Relaxed structures: CaMg2NSb

In CaMg2NSb, every Sb atom was replaced by P or As. Each began in the structure of CaMg2NSb, and the atoms and the lattice relaxed within its symmetry.

CaMg2NSb (P4/mmm), relaxed in HSE06 (VASP):
{"group": "P4/mmm", "cell": {"a": 4.386, "c": 4.814}, "sites": [["Ca", "1a", 0, 0, 0], ["Mg", "2e", 0, 0.5, 0.5], ["N", "1b", 0, 0, 0.5], ["Sb", "1c", 0.5, 0.5, 0]]}

CaMg2NSb (P4/mmm), relaxed in rVV10 (VASP):
{"group": "P4/mmm", "cell": {"a": 4.42, "c": 4.88}, "sites": [["Ca", "1a", 0, 0, 0], ["Mg", "2e", 0, 0.5, 0.5], ["N", "1b", 0, 0, 0.5], ["Sb", "1c", 0.5, 0.5, 0]]}

CaMg2NSb (P4/mmm), relaxed in MS2 (VASP):
{"group": "P4/mmm", "cell": {"a": 4.386, "c": 4.787}, "sites": [["Ca", "1a", 0, 0, 0], ["Mg", "2e", 0, 0.5, 0.5], ["N", "1b", 0, 0, 0.5], ["Sb", "1c", 0.5, 0.5, 0]]}

CaMg2NSb (P4/mmm), relaxed in SCAN+rVV10 (VASP):
{"group": "P4/mmm", "cell": {"a": 4.37, "c": 4.811}, "sites": [["Ca", "1a", 0, 0, 0], ["Mg", "2e", 0, 0.5, 0.5], ["N", "1b", 0, 0, 0.5], ["Sb", "1c", 0.5, 0.5, 0]]}

CaMg2NSb (P4/mmm), relaxed in N12-SX (VASP):
{"group": "P4/mmm", "cell": {"a": 4.371, "c": 4.776}, "sites": [["Ca", "1a", 0, 0, 0], ["Mg", "2e", 0, 0.5, 0.5], ["N", "1b", 0, 0, 0.5], ["Sb", "1c", 0.5, 0.5, 0]]}

CaMg2NSb (P4/mmm), relaxed in AM05 (SIESTA):
{"group": "P4/mmm", "cell": {"a": 4.403, "c": 4.785}, "sites": [["Ca", "1a", 0, 0, 0], ["Mg", "2e", 0, 0.5, 0.5], ["N", "1b", 0, 0, 0.5], ["Sb", "1c", 0.5, 0.5, 0]]}

CaMg2NP (P4/mmm), unstable to distortion according to a learned potential, relaxed in HSE06 (VASP):
{"group": "P4/mmm", "cell": {"a": 4.179, "c": 4.718}, "sites": [["Ca", "1a", 0, 0, 0], ["Mg", "2e", 0, 0.5, 0.5], ["N", "1b", 0, 0, 0.5], ["P", "1c", 0.5, 0.5, 0]]}

CaMg2NP (P4/mmm), unstable to distortion according to a learned potential, relaxed in rVV10 (VASP):
{"group": "P4/mmm", "cell": {"a": 4.206, "c": 4.774}, "sites": [["Ca", "1a", 0, 0, 0], ["Mg", "2e", 0, 0.5, 0.5], ["N", "1b", 0, 0, 0.5], ["P", "1c", 0.5, 0.5, 0]]}

CaMg2NP (P4/mmm), unstable to distortion according to a learned potential, relaxed in MS2 (VASP):
{"group": "P4/mmm", "cell": {"a": 4.179, "c": 4.705}, "sites": [["Ca", "1a", 0, 0, 0], ["Mg", "2e", 0, 0.5, 0.5], ["N", "1b", 0, 0, 0.5], ["P", "1c", 0.5, 0.5, 0]]}

CaMg2NP (P4/mmm), unstable to distortion according to a learned potential, relaxed in SCAN+rVV10 (VASP):
{"group": "P4/mmm", "cell": {"a": 4.167, "c": 4.712}, "sites": [["Ca", "1a", 0, 0, 0], ["Mg", "2e", 0, 0.5, 0.5], ["N", "1b", 0, 0, 0.5], ["P", "1c", 0.5, 0.5, 0]]}

CaMg2NP (P4/mmm), unstable to distortion according to a learned potential, relaxed in N12-SX (VASP):
{"group": "P4/mmm", "cell": {"a": 4.157, "c": 4.682}, "sites": [["Ca", "1a", 0, 0, 0], ["Mg", "2e", 0, 0.5, 0.5], ["N", "1b", 0, 0, 0.5], ["P", "1c", 0.5, 0.5, 0]]}

CaMg2NP (P4/mmm), unstable to distortion according to a learned potential, relaxed in AM05 (SIESTA):
{"group": "P4/mmm", "cell": {"a": 4.207, "c": 4.696}, "sites": [["Ca", "1a", 0, 0, 0], ["Mg", "2e", 0, 0.5, 0.5], ["N", "1b", 0, 0, 0.5], ["P", "1c", 0.5, 0.5, 0]]}

CaMg2NAs (P4/mmm), unstable to distortion according to a learned potential, relaxed in HSE06 (VASP):
{"group": "P4/mmm", "cell": {"a": 4.234, "c": 4.751}, "sites": [["As", "1c", 0.5, 0.5, 0], ["Ca", "1a", 0, 0, 0], ["Mg", "2e", 0, 0.5, 0.5], ["N", "1b", 0, 0, 0.5]]}

CaMg2NAs (P4/mmm), unstable to distortion according to a learned potential, relaxed in rVV10 (VASP):
{"group": "P4/mmm", "cell": {"a": 4.269, "c": 4.819}, "sites": [["As", "1c", 0.5, 0.5, 0], ["Ca", "1a", 0, 0, 0], ["Mg", "2e", 0, 0.5, 0.5], ["N", "1b", 0, 0, 0.5]]}

CaMg2NAs (P4/mmm), unstable to distortion according to a learned potential, relaxed in MS2 (VASP):
{"group": "P4/mmm", "cell": {"a": 4.235, "c": 4.735}, "sites": [["As", "1c", 0.5, 0.5, 0], ["Ca", "1a", 0, 0, 0], ["Mg", "2e", 0, 0.5, 0.5], ["N", "1b", 0, 0, 0.5]]}

CaMg2NAs (P4/mmm), unstable to distortion according to a learned potential, relaxed in SCAN+rVV10 (VASP):
{"group": "P4/mmm", "cell": {"a": 4.219, "c": 4.747}, "sites": [["As", "1c", 0.5, 0.5, 0], ["Ca", "1a", 0, 0, 0], ["Mg", "2e", 0, 0.5, 0.5], ["N", "1b", 0, 0, 0.5]]}

CaMg2NAs (P4/mmm), unstable to distortion according to a learned potential, relaxed in N12-SX (VASP):
{"group": "P4/mmm", "cell": {"a": 4.217, "c": 4.717}, "sites": [["As", "1c", 0.5, 0.5, 0], ["Ca", "1a", 0, 0, 0], ["Mg", "2e", 0, 0.5, 0.5], ["N", "1b", 0, 0, 0.5]]}

CaMg2NAs (P4/mmm), unstable to distortion according to a learned potential, relaxed in AM05 (SIESTA):
{"group": "P4/mmm", "cell": {"a": 4.262, "c": 4.73}, "sites": [["As", "1c", 0.5, 0.5, 0], ["Ca", "1a", 0, 0, 0], ["Mg", "2e", 0, 0.5, 0.5], ["N", "1b", 0, 0, 0.5]]}

CaMg2NAs (P4/mmm), held on the lattice of CaMg2NSb, relaxed in HSE06 (VASP):
{"group": "P4/mmm", "cell": {"a": 4.386, "c": 4.814}, "sites": [["As", "1c", 0.5, 0.5, 0], ["Ca", "1a", 0, 0, 0], ["Mg", "2e", 0, 0.5, 0.5], ["N", "1b", 0, 0, 0.5]]}

CaMg2NAs (P4/mmm), held on the lattice of CaMg2NSb, relaxed in PBEsol (Quantum ESPRESSO):
{"group": "P4/mmm", "cell": {"a": 4.373, "c": 4.781}, "sites": [["As", "1c", 0.5, 0.5, 0], ["Ca", "1a", 0, 0, 0], ["Mg", "2e", 0, 0.5, 0.5], ["N", "1b", 0, 0, 0.5]]}

CaMg2NAs (P4/mmm), held on the lattice of CaMg2NSb, relaxed in r2SCAN (VASP):
{"group": "P4/mmm", "cell": {"a": 4.388, "c": 4.828}, "sites": [["As", "1c", 0.5, 0.5, 0], ["Ca", "1a", 0, 0, 0], ["Mg", "2e", 0, 0.5, 0.5], ["N", "1b", 0, 0, 0.5]]}

CaMg2NAs (P4/mmm), held on the lattice of CaMg2NSb, relaxed in rVV10 (VASP):
{"group": "P4/mmm", "cell": {"a": 4.42, "c": 4.88}, "sites": [["As", "1c", 0.5, 0.5, 0], ["Ca", "1a", 0, 0, 0], ["Mg", "2e", 0, 0.5, 0.5], ["N", "1b", 0, 0, 0.5]]}

CaMg2NAs (P4/mmm), held on the lattice of CaMg2NSb, relaxed in MS2 (VASP):
{"group": "P4/mmm", "cell": {"a": 4.386, "c": 4.787}, "sites": [["As", "1c", 0.5, 0.5, 0], ["Ca", "1a", 0, 0, 0], ["Mg", "2e", 0, 0.5, 0.5], ["N", "1b", 0, 0, 0.5]]}

CaMg2NAs (P4/mmm), held on the lattice of CaMg2NSb, relaxed in SCAN+rVV10 (VASP):
{"group": "P4/mmm", "cell": {"a": 4.37, "c": 4.81}, "sites": [["As", "1c", 0.5, 0.5, 0], ["Ca", "1a", 0, 0, 0], ["Mg", "2e", 0, 0.5, 0.5], ["N", "1b", 0, 0, 0.5]]}

CaMg2NAs (P4/mmm), held on the lattice of CaMg2NSb, relaxed in N12-SX (VASP):
{"group": "P4/mmm", "cell": {"a": 4.371, "c": 4.776}, "sites": [["As", "1c", 0.5, 0.5, 0], ["Ca", "1a", 0, 0, 0], ["Mg", "2e", 0, 0.5, 0.5], ["N", "1b", 0, 0, 0.5]]}

CaMg2NAs (P4/mmm), held on the lattice of CaMg2NSb, relaxed in AM05 (SIESTA):
{"group": "P4/mmm", "cell": {"a": 4.403, "c": 4.786}, "sites": [["As", "1c", 0.5, 0.5, 0], ["Ca", "1a", 0, 0, 0], ["Mg", "2e", 0, 0.5, 0.5], ["N", "1b", 0, 0, 0.5]]}
